Relaxed structures: TiWRuC

In TiWRuC, every Ti atom was replaced by V, Nb or Hf. Each began in the structure of TiWRuC, and the atoms and the lattice relaxed within its symmetry.

TiWRuC (P-6m2), relaxed in LDA (GPAW):
{"group": "P-6m2", "cell": {"a": 2.92, "c": 13.171}, "sites": [["C", "2g", 0, 0, 0.255], ["Ru", "1d", "1/3", "2/3", 0.5], ["Ru", "1e", "2/3", "1/3", 0], ["Ti", "2i", "2/3", "1/3", 0.3467], ["W", "2h", "1/3", "2/3", 0.1617]]}

TiWRuC (P-6m2), relaxed in SCAN (VASP):
{"group": "P-6m2", "cell": {"a": 2.95, "c": 13.297}, "sites": [["C", "2g", 0, 0, 0.2539], ["Ru", "1d", "1/3", "2/3", 0.5], ["Ru", "1e", "2/3", "1/3", 0], ["Ti", "2i", "2/3", "1/3", 0.3463], ["W", "2h", "1/3", "2/3", 0.1605]]}

TiWRuC (P-6m2), relaxed in OFR2 (VASP):
{"group": "P-6m2", "cell": {"a": 2.95, "c": 13.322}, "sites": [["C", "2g", 0, 0, 0.2551], ["Ru", "1d", "1/3", "2/3", 0.5], ["Ru", "1e", "2/3", "1/3", 0], ["Ti", "2i", "2/3", "1/3", 0.3469], ["W", "2h", "1/3", "2/3", 0.1608]]}

TiWRuC (P-6m2), relaxed in HSE06 (our DFT code):
{"group": "P-6m2", "cell": {"a": 2.944, "c": 13.262}, "sites": [["C", "2g", 0, 0, 0.2549], ["Ru", "1d", "1/3", "2/3", 0.5], ["Ru", "1e", "2/3", "1/3", 0], ["Ti", "2i", "2/3", "1/3", 0.3465], ["W", "2h", "1/3", "2/3", 0.1613]]}

TiWRuC (P-6m2), relaxed in WC (SIESTA):
{"group": "P-6m2", "cell": {"a": 2.95, "c": 13.313}, "sites": [["C", "2g", 0, 0, 0.2551], ["Ru", "1d", "1/3", "2/3", 0.5], ["Ru", "1e", "2/3", "1/3", 0], ["Ti", "2i", "2/3", "1/3", 0.3465], ["W", "2h", "1/3", "2/3", 0.1615]]}

VWRuC (P-6m2), relaxed in PBEsol (our DFT code):
{"group": "P-6m2", "cell": {"a": 2.9, "c": 13.103}, "sites": [["C", "2g", 0, 0, 0.2616], ["Ru", "1d", "1/3", "2/3", 0.5], ["Ru", "1e", "2/3", "1/3", 0], ["V", "2i", "2/3", "1/3", 0.3433], ["W", "2h", "1/3", "2/3", 0.165]]}

VWRuC (P-6m2), relaxed in SCAN (VASP):
{"group": "P-6m2", "cell": {"a": 2.903, "c": 13.126}, "sites": [["C", "2g", 0, 0, 0.2615], ["Ru", "1d", "1/3", "2/3", 0.5], ["Ru", "1e", "2/3", "1/3", 0], ["V", "2i", "2/3", "1/3", 0.3443], ["W", "2h", "1/3", "2/3", 0.1642]]}

VWRuC (P-6m2), relaxed in OFR2 (VASP):
{"group": "P-6m2", "cell": {"a": 2.908, "c": 13.153}, "sites": [["C", "2g", 0, 0, 0.262], ["Ru", "1d", "1/3", "2/3", 0.5], ["Ru", "1e", "2/3", "1/3", 0], ["V", "2i", "2/3", "1/3", 0.3441], ["W", "2h", "1/3", "2/3", 0.1642]]}

VWRuC (P-6m2), relaxed in HSE06 (our DFT code):
{"group": "P-6m2", "cell": {"a": 2.901, "c": 13.057}, "sites": [["C", "2g", 0, 0, 0.2626], ["Ru", "1d", "1/3", "2/3", 0.5], ["Ru", "1e", "2/3", "1/3", 0], ["V", "2i", "2/3", "1/3", 0.3435], ["W", "2h", "1/3", "2/3", 0.1651]]}

NbWRuC (P-6m2), relaxed in PBEsol (our DFT code):
{"group": "P-6m2", "cell": {"a": 3.005, "c": 13.415}, "sites": [["C", "2g", 0, 0, 0.2463], ["Nb", "2i", "2/3", "1/3", 0.3406], ["Ru", "1d", "1/3", "2/3", 0.5], ["Ru", "1e", "2/3", "1/3", 0], ["W", "2h", "1/3", "2/3", 0.158]]}

NbWRuC (P-6m2), relaxed in SCAN (VASP):
{"group": "P-6m2", "cell": {"a": 3.015, "c": 13.406}, "sites": [["C", "2g", 0, 0, 0.2456], ["Nb", "2i", "2/3", "1/3", 0.3407], ["Ru", "1d", "1/3", "2/3", 0.5], ["Ru", "1e", "2/3", "1/3", 0], ["W", "2h", "1/3", "2/3", 0.1571]]}

NbWRuC (P-6m2), relaxed in OFR2 (VASP):
{"group": "P-6m2", "cell": {"a": 3.016, "c": 13.438}, "sites": [["C", "2g", 0, 0, 0.2465], ["Nb", "2i", "2/3", "1/3", 0.3413], ["Ru", "1d", "1/3", "2/3", 0.5], ["Ru", "1e", "2/3", "1/3", 0], ["W", "2h", "1/3", "2/3", 0.1575]]}

NbWRuC (P-6m2), relaxed in HSE06 (our DFT code):
{"group": "P-6m2", "cell": {"a": 3.015, "c": 13.35}, "sites": [["C", "2g", 0, 0, 0.2463], ["Nb", "2i", "2/3", "1/3", 0.3404], ["Ru", "1d", "1/3", "2/3", 0.5], ["Ru", "1e", "2/3", "1/3", 0], ["W", "2h", "1/3", "2/3", 0.1578]]}

HfWRuC (P-6m2), relaxed in LDA (GPAW):
{"group": "P-6m2", "cell": {"a": 3.014, "c": 13.504}, "sites": [["C", "2g", 0, 0, 0.2417], ["Hf", "2i", "2/3", "1/3", 0.344], ["Ru", "1d", "1/3", "2/3", 0.5], ["Ru", "1e", "2/3", "1/3", 0], ["W", "2h", "1/3", "2/3", 0.155]]}

HfWRuC (P-6m2), relaxed in SCAN (VASP):
{"group": "P-6m2", "cell": {"a": 3.036, "c": 13.583}, "sites": [["C", "2g", 0, 0, 0.2424], ["Hf", "2i", "2/3", "1/3", 0.3443], ["Ru", "1d", "1/3", "2/3", 0.5], ["Ru", "1e", "2/3", "1/3", 0], ["W", "2h", "1/3", "2/3", 0.1547]]}

HfWRuC (P-6m2), relaxed in OFR2 (VASP):
{"group": "P-6m2", "cell": {"a": 3.043, "c": 13.625}, "sites": [["C", "2g", 0, 0, 0.2424], ["Hf", "2i", "2/3", "1/3", 0.3444], ["Ru", "1d", "1/3", "2/3", 0.5], ["Ru", "1e", "2/3", "1/3", 0], ["W", "2h", "1/3", "2/3", 0.1545]]}

HfWRuC (P-6m2), relaxed in WC (SIESTA):
{"group": "P-6m2", "cell": {"a": 3.042, "c": 13.642}, "sites": [["C", "2g", 0, 0, 0.242], ["Hf", "2i", "2/3", "1/3", 0.3437], ["Ru", "1d", "1/3", "2/3", 0.5], ["Ru", "1e", "2/3", "1/3", 0], ["W", "2h", "1/3", "2/3", 0.1547]]}

HfWRuC (P-6m2), held on the lattice of TiWRuC, relaxed in r2SCAN (our DFT code):
{"group": "P-6m2", "cell": {"a": 2.958, "c": 13.329}, "sites": [["C", "2g", 0, 0, 0.2433], ["Hf", "2i", "2/3", "1/3", 0.3454], ["Ru", "1d", "1/3", "2/3", 0.5], ["Ru", "1e", "2/3", "1/3", 0], ["W", "2h", "1/3", "2/3", 0.1545]]}

HfWRuC (P-6m2), held on the lattice of TiWRuC, relaxed in PBEsol (our DFT code):
{"group": "P-6m2", "cell": {"a": 2.94, "c": 13.278}, "sites": [["C", "2g", 0, 0, 0.2435], ["Hf", "2i", "2/3", "1/3", 0.3453], ["Ru", "1d", "1/3", "2/3", 0.5], ["Ru", "1e", "2/3", "1/3", 0], ["W", "2h", "1/3", "2/3", 0.1546]]}

HfWRuC (P-6m2), held on the lattice of TiWRuC, relaxed in SCAN (VASP):
{"group": "P-6m2", "cell": {"a": 2.95, "c": 13.296}, "sites": [["C", "2g", 0, 0, 0.2441], ["Hf", "2i", "2/3", "1/3", 0.3459], ["Ru", "1d", "1/3", "2/3", 0.5], ["Ru", "1e", "2/3", "1/3", 0], ["W", "2h", "1/3", "2/3", 0.1547]]}

HfWRuC (P-6m2), held on the lattice of TiWRuC, relaxed in OFR2 (VASP):
{"group": "P-6m2", "cell": {"a": 2.95, "c": 13.322}, "sites": [["C", "2g", 0, 0, 0.2439], ["Hf", "2i", "2/3", "1/3", 0.3461], ["Ru", "1d", "1/3", "2/3", 0.5], ["Ru", "1e", "2/3", "1/3", 0], ["W", "2h", "1/3", "2/3", 0.1544]]}

HfWRuC (P-6m2), held on the lattice of TiWRuC, relaxed in HSE06 (our DFT code):
{"group": "P-6m2", "cell": {"a": 2.944, "c": 13.262}, "sites": [["C", "2g", 0, 0, 0.2428], ["Hf", "2i", "2/3", "1/3", 0.3452], ["Ru", "1d", "1/3", "2/3", 0.5], ["Ru", "1e", "2/3", "1/3", 0], ["W", "2h", "1/3", "2/3", 0.1544]]}
